Relaxed structures: NaGaS2

In NaGaS2, one Na atom in 8 was replaced by Li, Mn or Cd. All runs used one cell of 32 atoms, in which the atoms and the lattice relaxed.

NaGaS2 (I-42d), relaxed in PBEsol (GPAW):
{"group": "I-42d", "cell": {"a": 6.354, "c": 9.046}, "sites": [["Ga", "4b", 0, 0, 0.5], ["Na", "4a", 0, 0, 0], ["S", "8d", 0.1907, 0.75, 0.625]]}

Li substituting for Na in NaGaS2 (I-42d), 1 in 8, relaxed in PBEsol (GPAW):
{"group": "I-4", "cell": {"a": 8.873, "c": 18.362}, "sites": [["Ga", "4e", 0, 0, 0.2532], ["Ga", "4f", 0, 0.5, 0.0018], ["Ga", "8g", 0.2468, 0.2481, 0.8757], ["Li", "2a", 0, 0, 0], ["Na", "2b", 0, 0, 0.5], ["Na", "2c", 0, 0.5, 0.25], ["Na", "2d", 0, 0.5, 0.75], ["Na", "8g", 0.2451, 0.7549, 0.8797], ["S", "8g", 0.0267, 0.7768, 0.6842], ["S", "8g", 0.0292, 0.7801, 0.1893], ["S", "8g", 0.0292, 0.2787, 0.4363], ["S", "8g", 0.032, 0.2694, 0.9447]]}

Mn substituting for Na in NaGaS2 (I-42d), 1 in 8, spin-polarized, relaxed in PBEsol (GPAW):
{"group": "I-4", "cell": {"a": 8.8, "c": 18.624}, "sites": [["Ga", "4e", 0, 0, 0.2574], ["Ga", "4f", 0, 0.5, 0.5014], ["Ga", "8g", 0.2413, 0.7529, 0.1248], ["Mn", "2a", 0, 0, 0], ["Na", "2b", 0, 0, 0.5], ["Na", "2c", 0, 0.5, 0.25], ["Na", "2d", 0, 0.5, 0.75], ["Na", "8g", 0.2415, 0.2445, 0.1186], ["S", "8g", 0.0266, 0.7798, 0.193], ["S", "8g", 0.0268, 0.7739, 0.6807], ["S", "8g", 0.0299, 0.2799, 0.4372], ["S", "8g", 0.0342, 0.2511, 0.9473]]}

Cd substituting for Na in NaGaS2 (I-42d), 1 in 8, relaxed in PBEsol (GPAW):
{"group": "I-4", "cell": {"a": 8.958, "c": 18.264}, "sites": [["Cd", "2a", 0, 0, 0], ["Ga", "4e", 0, 0, 0.2529], ["Ga", "4f", 0, 0.5, 0.5017], ["Ga", "8g", 0.2456, 0.7497, 0.1257], ["Na", "2b", 0, 0, 0.5], ["Na", "2c", 0, 0.5, 0.25], ["Na", "2d", 0, 0.5, 0.75], ["Na", "8g", 0.2469, 0.2501, 0.1244], ["S", "8g", 0.029, 0.7788, 0.1909], ["S", "8g", 0.0298, 0.7778, 0.6852], ["S", "8g", 0.0305, 0.2806, 0.4378], ["S", "8g", 0.0306, 0.2698, 0.9397]]}
